Relaxed structures: Te2SO9

Hydrostatic pressure was applied to Te2SO9. The atoms and the lattice relaxed at each pressure.

Te2SO9 (Cmmm), at 4 GPa, relaxed in PBE:
{"group": "Cmmm", "cell": {"a": 7.044, "b": 11.892, "c": 3.759}, "sites": [["O", "2c", 0, 0.5, 0.5], ["O", "4f", 0.25, 0.25, 0.5], ["O", "4i", 0, 0.1826, 0], ["O", "8p", 0.1736, 0.409, 0], ["S", "2b", 0, 0.5, 0], ["Te", "4e", 0.25, 0.25, 0]]}

Te2SO9 (Cmmm), at 8 GPa, relaxed in PBE:
{"group": "Cmmm", "cell": {"a": 6.961, "b": 11.769, "c": 3.722}, "sites": [["O", "2c", 0, 0.5, 0.5], ["O", "4f", 0.25, 0.25, 0.5], ["O", "4i", 0, 0.1806, 0], ["O", "8p", 0.1751, 0.4089, 0], ["S", "2b", 0, 0.5, 0], ["Te", "4e", 0.25, 0.25, 0]]}

Te2SO9 (Cmmm), at 16 GPa, relaxed in PBE:
{"group": "Cmmm", "cell": {"a": 6.832, "b": 11.588, "c": 3.667}, "sites": [["O", "2c", 0, 0.5, 0.5], ["O", "4f", 0.25, 0.25, 0.5], ["O", "4i", 0, 0.1775, 0], ["O", "8p", 0.177, 0.4088, 0], ["S", "2b", 0, 0.5, 0], ["Te", "4e", 0.25, 0.25, 0]]}
